Relaxed structures: Sc2CuAl

In Sc2CuAl, every Sc atom was replaced by Mg, Ti or Hf. Each began in the structure of Sc2CuAl, and the atoms and the lattice relaxed within its symmetry.

Sc2CuAl (Amm2), relaxed in PBEsol (our DFT code):
{"group": "Amm2", "cell": {"a": 4.24, "b": 3.299, "c": 10.556}, "sites": [["Al", "2b", 0.5, 0, 0.5905], ["Cu", "2a", 0, 0, 0.7262], ["Sc", "2a", 0, 0, 0.9987], ["Sc", "2b", 0.5, 0, 0.3136]]}

Sc2CuAl (Amm2), relaxed in vdW-DF3-opt2 (Quantum ESPRESSO):
{"group": "Amm2", "cell": {"a": 4.246, "b": 3.317, "c": 10.556}, "sites": [["Al", "2b", 0.5, 0, 0.5895], ["Cu", "2a", 0, 0, 0.7275], ["Sc", "2a", 0, 0, 0.9986], ["Sc", "2b", 0.5, 0, 0.3134]]}

Sc2CuAl (Amm2), relaxed in r2SCAN+SOC (our DFT code):
{"group": "Amm2", "cell": {"a": 4.255, "b": 3.36, "c": 10.625}, "sites": [["Al", "2b", 0.5, 0, 0.5905], ["Cu", "2a", 0, 0, 0.7261], ["Sc", "2a", 0, 0, 0.0003], ["Sc", "2b", 0.5, 0, 0.3121]]}

Sc2CuAl (Amm2), relaxed in HSE06 (our DFT code):
{"group": "Amm2", "cell": {"a": 4.292, "b": 3.362, "c": 10.671}, "sites": [["Al", "2b", 0.5, 0, 0.59], ["Cu", "2a", 0, 0, 0.726], ["Sc", "2a", 0, 0, 0.9997], ["Sc", "2b", 0.5, 0, 0.3134]]}

Mg2CuAl (Amm2), relaxed in PBEsol (our DFT code):
{"group": "Amm2", "cell": {"a": 4.293, "b": 3.103, "c": 10.429}, "sites": [["Al", "2b", 0.5, 0, 0.5972], ["Cu", "2a", 0, 0, 0.7198], ["Mg", "2a", 0, 0, 0.9896], ["Mg", "2b", 0.5, 0, 0.3224]]}

Mg2CuAl (Amm2), relaxed in vdW-DF3-opt2 (Quantum ESPRESSO):
{"group": "Amm2", "cell": {"a": 4.29, "b": 3.13, "c": 10.415}, "sites": [["Al", "2b", 0.5, 0, 0.5963], ["Cu", "2a", 0, 0, 0.7212], ["Mg", "2a", 0, 0, 0.9896], ["Mg", "2b", 0.5, 0, 0.3219]]}

Mg2CuAl (Amm2), relaxed in r2SCAN+SOC (our DFT code):
{"group": "Amm2", "cell": {"a": 4.306, "b": 3.099, "c": 10.463}, "sites": [["Al", "2b", 0.5, 0, 0.5976], ["Cu", "2a", 0, 0, 0.7192], ["Mg", "2a", 0, 0, 0.9896], ["Mg", "2b", 0.5, 0, 0.3226]]}

Mg2CuAl (Amm2), relaxed in HSE06 (our DFT code):
{"group": "Amm2", "cell": {"a": 4.327, "b": 3.12, "c": 10.578}, "sites": [["Al", "2b", 0.5, 0, 0.5966], ["Cu", "2a", 0, 0, 0.7201], ["Mg", "2a", 0, 0, 0.9897], ["Mg", "2b", 0.5, 0, 0.3226]]}

Ti2CuAl (Amm2), relaxed in PBEsol (our DFT code):
{"group": "Amm2", "cell": {"a": 3.974, "b": 2.955, "c": 10.344}, "sites": [["Al", "2b", 0.5, 0, 0.5918], ["Cu", "2a", 0, 0, 0.7274], ["Ti", "2a", 0, 0, 0.9813], ["Ti", "2b", 0.5, 0, 0.3285]]}

Ti2CuAl (Amm2), relaxed in vdW-DF3-opt2 (Quantum ESPRESSO):
{"group": "Amm2", "cell": {"a": 3.98, "b": 2.967, "c": 10.386}, "sites": [["Al", "2b", 0.5, 0, 0.5915], ["Cu", "2a", 0, 0, 0.7275], ["Ti", "2a", 0, 0, 0.9812], ["Ti", "2b", 0.5, 0, 0.3288]]}

Ti2CuAl (Amm2), relaxed in r2SCAN+SOC (our DFT code):
{"group": "Amm2", "cell": {"a": 3.995, "b": 2.991, "c": 10.364}, "sites": [["Al", "2b", 0.5, 0, 0.5918], ["Cu", "2a", 0, 0, 0.7273], ["Ti", "2a", 0, 0, 0.9827], ["Ti", "2b", 0.5, 0, 0.3272]]}

Ti2CuAl (Amm2), relaxed in HSE06 (our DFT code):
{"group": "Amm2", "cell": {"a": 3.995, "b": 2.969, "c": 10.479}, "sites": [["Al", "2b", 0.5, 0, 0.5923], ["Cu", "2a", 0, 0, 0.7264], ["Ti", "2a", 0, 0, 0.98], ["Ti", "2b", 0.5, 0, 0.3304]]}

Hf2CuAl (Amm2), relaxed in PBEsol (our DFT code):
{"group": "Amm2", "cell": {"a": 4.094, "b": 3.241, "c": 10.627}, "sites": [["Al", "2b", 0.5, 0, 0.5921], ["Cu", "2a", 0, 0, 0.726], ["Hf", "2a", 0, 0, 0.9903], ["Hf", "2b", 0.5, 0, 0.3206]]}

Hf2CuAl (Amm2), relaxed in vdW-DF3-opt2 (Quantum ESPRESSO):
{"group": "Amm2", "cell": {"a": 4.097, "b": 3.248, "c": 10.647}, "sites": [["Al", "2b", 0.5, 0, 0.5917], ["Cu", "2a", 0, 0, 0.7263], ["Hf", "2a", 0, 0, 0.9902], ["Hf", "2b", 0.5, 0, 0.3208]]}

Hf2CuAl (Amm2), relaxed in r2SCAN+SOC (our DFT code):
{"group": "Amm2", "cell": {"a": 4.102, "b": 3.284, "c": 10.652}, "sites": [["Al", "2b", 0.5, 0, 0.5918], ["Cu", "2a", 0, 0, 0.726], ["Hf", "2a", 0, 0, 0.9922], ["Hf", "2b", 0.5, 0, 0.319]]}

Hf2CuAl (Amm2), relaxed in HSE06 (our DFT code):
{"group": "Amm2", "cell": {"a": 4.134, "b": 3.287, "c": 10.764}, "sites": [["Al", "2b", 0.5, 0, 0.5923], ["Cu", "2a", 0, 0, 0.7251], ["Hf", "2a", 0, 0, 0.9906], ["Hf", "2b", 0.5, 0, 0.321]]}

Ti2CuAl (Amm2), held on the lattice of Sc2CuAl, relaxed in r2SCAN (our DFT code):
{"group": "Amm2", "cell": {"a": 4.256, "b": 3.359, "c": 10.625}, "sites": [["Al", "2b", 0.5, 0, 0.5906], ["Cu", "2a", 0, 0, 0.7304], ["Ti", "2a", 0, 0, 0.9854], ["Ti", "2b", 0.5, 0, 0.3226]]}

Ti2CuAl (Amm2), held on the lattice of Sc2CuAl, relaxed in PBEsol (our DFT code):
{"group": "Amm2", "cell": {"a": 4.24, "b": 3.299, "c": 10.556}, "sites": [["Al", "2b", 0.5, 0, 0.5906], ["Cu", "2a", 0, 0, 0.7303], ["Ti", "2a", 0, 0, 0.9839], ["Ti", "2b", 0.5, 0, 0.3242]]}

Ti2CuAl (Amm2), held on the lattice of Sc2CuAl, relaxed in vdW-DF3-opt2 (Quantum ESPRESSO):
{"group": "Amm2", "cell": {"a": 4.246, "b": 3.317, "c": 10.555}, "sites": [["Al", "2b", 0.5, 0, 0.5898], ["Cu", "2a", 0, 0, 0.7308], ["Ti", "2a", 0, 0, 0.9842], ["Ti", "2b", 0.5, 0, 0.3242]]}

Ti2CuAl (Amm2), held on the lattice of Sc2CuAl, relaxed in r2SCAN+SOC (our DFT code):
{"group": "Amm2", "cell": {"a": 4.255, "b": 3.36, "c": 10.625}, "sites": [["Al", "2b", 0.5, 0, 0.5906], ["Cu", "2a", 0, 0, 0.7304], ["Ti", "2a", 0, 0, 0.9854], ["Ti", "2b", 0.5, 0, 0.3226]]}

Ti2CuAl (Amm2), held on the lattice of Sc2CuAl, relaxed in HSE06 (our DFT code):
{"group": "Amm2", "cell": {"a": 4.29, "b": 3.363, "c": 10.673}, "sites": [["Al", "2b", 0.5, 0, 0.5899], ["Cu", "2a", 0, 0, 0.7303], ["Ti", "2a", 0, 0, 0.9825], ["Ti", "2b", 0.5, 0, 0.3264]]}
